Computed properties of HfZr2GeS8 (Pmm2)

HfZr2GeS8 was modelled from HfZr2TiO8 (Pmm2; itself made from ZrO2 by substitution) by replacing O by S, then replacing Ti by Ge.

PBEsol: plane-wave DFT (VASP), gave the structure

Computing times, on virtual CPUs of a shared server
Method | k-points | One run
PBEsol (VASP) | 7×5×4 | 2.7 min on 4 CPUs
SCAN (VASP) | 7×5×4 | 6.6 min on 4 CPUs
HSE06 (VASP) | 4×3×2 | 7.2 min on 12 CPUs
One run is the wall time to compute the 12-atom cell from scratch, at fixed geometry with those k-points, plus any analysis of its bands, orbitals and charges, which differs between methods.

A machine-learned potential finds that this structure, once disturbed, distorts and gains at least 240 meV per atom. The density of states is a broadened average over interpolated bands, and can be 20% or more from the value at the Fermi level itself. The formation energy's elemental references include the S8 molecule.

The crystal is orthorhombic (Pmm2). Its primitive cell in extended XYZ format, in Å:
12
Lattice="4.5411 0 0 0 6.2611 0 0 0 8.2101" pbc="T T T"
S 0 1.665 2.077
S 0 4.657 6.133
S 0 1.604 6.133
S 0 4.597 2.077
S 2.271 4.807 0.049
S 2.271 1.424 4.054
S 2.271 4.837 4.054
S 2.271 1.454 0.049
Ge 2.271 3.131 6.185
Zr 0 0 8.109
Zr 2.271 3.131 2.06
Hf 0 0 4.175

Property | PBEsol
Formation energy (eV/atom) | −0.982
Volume per atom (Å³) | 19.45
Density of states within 0.4 eV of E_F (states/eV per atom) | 0.35

It has no band gap in PBEsol, and the states at the Fermi level are mainly S p. The machine-learned potential SevenNet-0 has no result, as it relaxes the parent to another structure.